Computed properties of SrMgZnGa2 (I-4m2)

The starting structure is a calculated one from the Open Quantum Materials Database.

Method
We optimised the atoms and lattice with plane-wave r2SCAN in our DFT code, keeping the symmetry. We then ran TASK (VASP) on the result. For comparison we relaxed it with PBEsol (our DFT code) and the machine-learned potential PET-OMAD-S.

Computing times, on virtual CPUs of a shared AMD EPYC server
Method | k-points | One run
r2SCAN (our DFT code) | 9×9×9 | 68 s on 1 CPU
r2SCAN (VASP) | 9×9×9 | not given
PBEsol (our DFT code) | 9×9×9 | 37 s on 1 CPU
TASK (VASP) | 9×9×9 | not given
MS2 (GPAW) | 9×9×9 | not given
HSE06 (our DFT code) | 9×9×9 | 54 s on 8 CPUs
PET-OMAD-S | n/a | under 1 s on 1 CPU
One run is the wall time to compute the 5-atom cell from scratch, at fixed geometry with those k-points, plus any analysis of its bands, orbitals and charges, which differs between methods.

TASK is a meta-GGA for band gaps, whose exchange depends strongly on the kinetic energy density, with LDA correlation. The density of states is a broadened average over interpolated bands, and can be 20% or more from the value at the Fermi level itself. The k-mesh alone can make changes of about 3% in the density of states, so its trend here is hardly resolved.

Structure
The crystal is tetragonal (I-4m2). Its primitive cell in fractional coordinates:
a, b, c = 4.408, 4.408, 6.436 Å; α, β, γ = 110.03°, 69.97°, 90°
Mg 0.25 0.25 0.5
Zn 0.75 0.75 0.5
Ga 0.3877 0.6123 0.2246
Ga 0.6123 0.3877 0.7754
Sr 0 0 0

Stability
At 0 K, PBEsol finds no imaginary vibration at the zone centre.

Properties
Formation energy (eV/atom): r2SCAN gives −0.396, PBEsol gives −0.354, PET-OMAD-S gives −0.351
Bulk modulus (GPa): PBEsol gives 51, PET-OMAD-S gives 47
Density of states within 0.4 eV of E_F (states/eV per atom): r2SCAN gives 0.39, PBEsol gives 0.41, TASK gives 0.35
Shear modulus (GPa): PBEsol gives 34, PET-OMAD-S gives 28